Computed properties of MgPb2S2Se (Immm)

The starting structure is that of PbS (Fm-3m), with 1/3 of the S replaced by Se and 1/3 of the Pb replaced by Mg in one ordered arrangement.

We optimised the atoms and lattice with plane-wave PBE in VASP, keeping the symmetry. We then ran SCAN (VASP) on the result. For comparison we relaxed it with the machine-learned potential PET-MAD-S 1.6 and revPBE (GPAW).

Computing times, on virtual CPUs of a shared server
Method | k-points | One run
PBE (VASP) | 6×6×6 | not given
revPBE (GPAW) | 6×6×6 | 5.3 min on 2 CPUs
SCAN (VASP) | 6×6×6 | not given
PET-MAD-S 1.6 | n/a | under 1 s on 1 CPU
One run is the wall time to compute the 6-atom cell from scratch, at fixed geometry with those k-points, plus any analysis of its bands, orbitals and charges, which differs between methods.

Spin-orbit coupling is left out of the properties listed below, though the crystal holds Pb. The formation energy's elemental references include the S8 molecule.

Property | PBE | PET-MAD-S 1.6 | SCAN | revPBE
Band gap (eV) | 0.56 | n/a | 0.77 | 0.65
Formation energy (eV/atom) | −0.760 | −0.949 | n/a | −0.719
Volume per atom (Å³) | 24.96 | 24.57 | n/a | 25.54
Bulk modulus (GPa) | 54 | n/a | n/a | n/a
Harmonic-mean electron mass (m_e) | 0.233 | n/a | 0.249 | 0.242
Harmonic-mean hole mass (m_e) | 0.25 | n/a | 0.25 | 0.26
Long-wavelength refractive index | 3.43 | n/a | n/a | n/a

In PBE the gap is indirect; the valence edge is mainly S p and Se p; the conduction edge is mainly Pb p.

At 0 K, PBE finds no imaginary vibration at the zone centre, though PET-MAD-S 1.6 finds it unstable against strain.

The crystal is orthorhombic (Immm). Its primitive cell in extended XYZ format, in Å:
6
Lattice="0 -4.0702 0 -5.8886 0 0 2.9443 2.0351 -6.2489" pbc="T T T"
Mg 0 0 0
S 0 -2.035 -1.761
S -2.944 0 -4.487
Se -2.944 0 0
Pb -2.944 -2.035 -2.175
Pb 0 0 -4.074

Mg has 4 S at 2.69 and 2 Se at 2.94 Å; Pb has 4 S at 2.97 to 3.08 and 2 Se at 2.98 Å.